Relaxed structures: WCo5

Biaxial strain was applied to WCo5 in the (001) plane. Positive strain is tensile. The atoms and the rest of the lattice relaxed, so that the only stress is the imposed one.

WCo5 (Cmmm), -1.2% biaxial strain in the (001) plane, spin-polarized, relaxed in PBEsol (VASP):
{"group": "Cmmm", "cell": {"a": 3.485, "b": 10.38, "c": 3.577}, "sites": [["Co", "2c", 0, 0.5, 0.5], ["Co", "4i", 0, 0.3303, 0], ["Co", "4j", 0, 0.1714, 0.5], ["W", "2a", 0, 0, 0]]}

WCo5 (Cmmm), +1.2% biaxial strain in the (001) plane, spin-polarized, relaxed in PBEsol (VASP):
{"group": "Cmmm", "cell": {"a": 3.57, "b": 10.632, "c": 3.483}, "sites": [["Co", "2c", 0, 0.5, 0.5], ["Co", "4i", 0, 0.3302, 0], ["Co", "4j", 0, 0.1711, 0.5], ["W", "2a", 0, 0, 0]]}

WCo5 (Cmmm), +2.4% biaxial strain in the (001) plane, spin-polarized, relaxed in PBEsol (VASP):
{"group": "Cmmm", "cell": {"a": 3.612, "b": 10.758, "c": 3.438}, "sites": [["Co", "2c", 0, 0.5, 0.5], ["Co", "4i", 0, 0.3302, 0], ["Co", "4j", 0, 0.1708, 0.5], ["W", "2a", 0, 0, 0]]}

WCo5 (Cmmm), +2.4% biaxial strain in the (001) plane, other dimensions held, spin-polarized, relaxed in PBEsol (VASP):
{"group": "Cmmm", "cell": {"a": 3.612, "b": 10.758, "c": 3.53}, "sites": [["Co", "2c", 0, 0.5, 0.5], ["Co", "4i", 0, 0.3302, 0], ["Co", "4j", 0, 0.1708, 0.5], ["W", "2a", 0, 0, 0]]}
